Hf3PtS3Se5 (P3m1)

Hf3PtS3Se5 was built from Hf3ZrS3Se5 (P3m1; itself made from HfSe2 by substitution) by replacing Zr by Pt.

Method
GPAW relaxed the cell in PBE+D3(BJ), with GPAW's PBE PAW data sets, plane waves to 550 eV, Gaussian smearing of 0.1 eV, D3(BJ) dispersion. That geometry also served for the hybrid HSE03 (VASP). A copy was also relaxed with the machine-learned potential MACE-MPA-0+D3(BJ).

Computing times, on virtual CPUs of a shared server
Method | k-points | One run
PBE+D3(BJ) (GPAW) | 10×10×1 | 2.3 min on 6 CPUs
LAK (VASP) | 10×10×1 | not given
HSE03 (VASP) | 5×5×1 | not given
MACE-MPA-0+D3(BJ) | n/a | under 1 s on 1 CPU
One run is the wall time to compute the 12-atom cell from scratch, at fixed geometry with those k-points, plus any analysis of its bands, orbitals and charges, which differs between methods.

The HSE03 k-mesh misses a band edge, which was reached by a step of 0.09 eV along the PBE+D3(BJ) bands. Spin-orbit coupling is left out of the properties listed below, though the crystal holds Pt. The formation energy's elemental references include the S8 molecule.

Structure
The crystal is trigonal, P3m1 (No. 156), with a = 3.679 Å, c = 23.028 Å. Its sites are S 1b (1/3, 2/3, 0.3158), 1c (2/3, 1/3, 0.4399), 1b (1/3, 2/3, 0.0589); Se 1b (1/3, 2/3, 0.8072), 1c (2/3, 1/3, 0.9274), 1b (1/3, 2/3, 0.5715), 1c (2/3, 1/3, 0.6916), 1c (2/3, 1/3, 0.1844); Pt 1a (0, 0, 0.7494); Hf 1a (0, 0, 0.9982), 1a (0, 0, 0.5006), 1a (0, 0, 0.2551).

Stability
At 0 K, MACE-MPA-0+D3(BJ) finds no imaginary vibration in a supercell of 48 atoms.

Properties
Method | Band gap (eV) | Formation energy (eV/atom) | Volume per atom (Å³) | Bulk modulus (GPa)
PBE+D3(BJ) | 0.15 | −1.223 | 22.49 | n/a
HSE03 | 0.49 | n/a | n/a | n/a
MACE-MPA-0+D3(BJ) | n/a | −1.259 | 22.47 | 44